Relaxed structures: ZnGeAs2

Films of ZnGeAs2 with (110) faces were cut to different thicknesses. Each has the bulk's composition, and bare surfaces. The in-plane lattice was held at the bulk's, and all atoms relaxed.

ZnGeAs2 (I-42d), relaxed in PBEsol (SIESTA):
{"group": "I-42d", "cell": {"a": 5.714, "c": 11.296}, "sites": [["As", "8d", 0.2486, 0.75, 0.125], ["Ge", "4b", 0, 0, 0.5], ["Zn", "4a", 0, 0, 0]]}

The (110) surface of ZnGeAs2 (I-42d), 4.1 Å film, relaxed in PBE (GPAW):
8
Lattice="6.9871 -0.0167 0 -2.2358 6.6197 0 0 0 15.0381" pbc="T T F"
As 2.197 0.971 6.073
As 4.542 4.236 6.491
Ge -1.948 6.592 7.096
Zn 2.406 3.066 7.322
Zn 1.288 6.376 7.716
Ge -0.83 3.282 7.942
As 5.66 0.927 8.547
As 1.079 4.281 8.965

The (110) surface of ZnGeAs2 (I-42d), 4.1 Å film, relaxed in PBEsol (SIESTA):
8
Lattice="6.9461 -0.0217 0 -2.2275 6.5793 0 0 0 15.0381" pbc="T T F"
As 2.182 0.974 6.052
As 4.504 4.203 6.471
Ge -1.937 6.552 7.108
Zn 2.395 3.036 7.353
Zn 1.281 6.326 7.685
Ge -0.823 3.263 7.93
As 5.618 0.913 8.567
As 1.069 4.264 8.986

The (110) surface of ZnGeAs2 (I-42d), 6.1 Å film, relaxed in PBE (GPAW):
12
Lattice="6.9871 -0.0167 0 -2.2358 6.6197 0 0 0 17.0755" pbc="T T F"
As 2.307 0.79 6.181
As 4.792 4.142 6.367
Zn 2.572 3.122 6.918
Ge -2.028 6.563 6.891
Zn 3.129 0.254 8.538
As 5.615 0.87 8.512
Ge 5.754 3.376 8.538
As 1.099 4.321 8.564
Ge 2.496 3.122 10.184
Zn -2.004 6.491 10.158
As 4.722 4.045 10.709
As 2.36 0.864 10.895

The (110) surface of ZnGeAs2 (I-42d), 6.1 Å film, relaxed in PBEsol (SIESTA):
12
Lattice="6.9461 -0.0217 0 -2.2275 6.5793 0 0 0 17.0755" pbc="T T F"
As 2.302 0.765 6.167
As 4.766 4.091 6.36
Ge -2.029 6.514 6.901
Zn 2.563 3.075 6.966
Zn 3.052 0.292 8.538
As 5.557 0.854 8.518
Ge 5.715 3.352 8.538
As 1.088 4.317 8.558
Zn -1.97 6.451 10.11
Ge 2.484 3.112 10.175
As 4.713 4.017 10.715
As 2.365 0.853 10.908

The (110) surface of ZnGeAs2 (I-42d), 8.1 Å film, relaxed in PBE (GPAW):
16
Lattice="6.9871 -0.0167 0 -2.2358 6.6197 0 0 0 19.113" pbc="T T F"
As 2.315 0.768 6.136
As 4.789 4.158 6.376
Zn 2.598 3.063 6.943
Ge -1.969 6.552 6.994
Zn 3.271 0.075 8.369
Ge 5.792 3.379 8.5
As 5.664 0.884 8.581
As 1.156 4.215 8.552
As 2.171 0.893 10.532
Ge 2.298 3.388 10.612
As 4.65 4.207 10.561
Zn 6.764 0.066 10.744
Ge 1.524 6.544 12.119
Zn -0.895 3.071 12.169
As 1.296 4.166 12.737
As 5.809 0.759 12.977

The (110) surface of ZnGeAs2 (I-42d), 8.1 Å film, relaxed in PBEsol (SIESTA):
16
Lattice="6.9461 -0.0217 0 -2.2275 6.5793 0 0 0 19.113" pbc="T T F"
As 2.311 0.752 6.129
As 4.763 4.118 6.368
Zn 2.594 3.022 7.001
Ge -1.956 6.507 7.021
Zn 3.231 0.09 8.374
Ge 5.753 3.363 8.497
As 5.616 0.879 8.595
As 1.149 4.201 8.564
As 2.143 0.89 10.518
As 4.622 4.19 10.549
Ge 2.28 3.373 10.616
Zn 6.704 0.079 10.739
Zn -0.879 3.032 12.112
Ge 1.517 6.496 12.092
As 1.29 4.128 12.745
As 5.784 0.741 12.984

The (110) surface of ZnGeAs2 (I-42d), 10.2 Å film, relaxed in PBE (GPAW):
20
Lattice="6.9871 -0.0167 0 -2.2358 6.6197 0 0 0 21.1504" pbc="T T F"
As 2.351 0.74 6.105
As 4.8 4.118 6.444
Zn 2.589 3.025 6.948
Ge -1.925 6.53 6.977
Zn 3.284 0.072 8.363
As 5.679 0.851 8.538
As 1.139 4.203 8.534
Ge 5.79 3.343 8.573
As 2.273 0.885 10.512
Zn 6.917 0.034 10.575
Ge 2.275 3.374 10.575
As 4.635 4.166 10.639
Ge 3.421 0.051 12.577
As 5.749 0.948 12.612
As 1.128 4.188 12.616
Zn 5.726 3.466 12.788
Zn 2.706 3.188 14.203
Ge -2.052 6.354 14.173
As 2.372 0.744 14.706
As 4.797 4.138 15.045

The (110) surface of ZnGeAs2 (I-42d), 10.2 Å film, relaxed in PBEsol (SIESTA):
20
Lattice="6.9461 -0.0217 0 -2.2275 6.5793 0 0 0 21.1504" pbc="T T F"
As 2.337 0.713 6.09
As 4.766 4.06 6.464
Zn 2.571 2.965 7.011
Ge -1.92 6.475 7.006
Zn 3.242 0.08 8.35
As 1.12 4.182 8.542
As 5.631 0.828 8.558
Ge 5.745 3.309 8.598
As 2.256 0.883 10.496
Zn 6.877 0.028 10.575
Ge 2.244 3.362 10.575
As 4.598 4.138 10.654
Ge 3.406 0.059 12.552
As 5.723 0.956 12.592
As 1.109 4.167 12.609
Zn 5.673 3.459 12.8
Zn 2.724 3.178 14.14
Ge -2.031 6.321 14.145
As 2.383 0.748 14.687
As 4.785 4.115 15.06
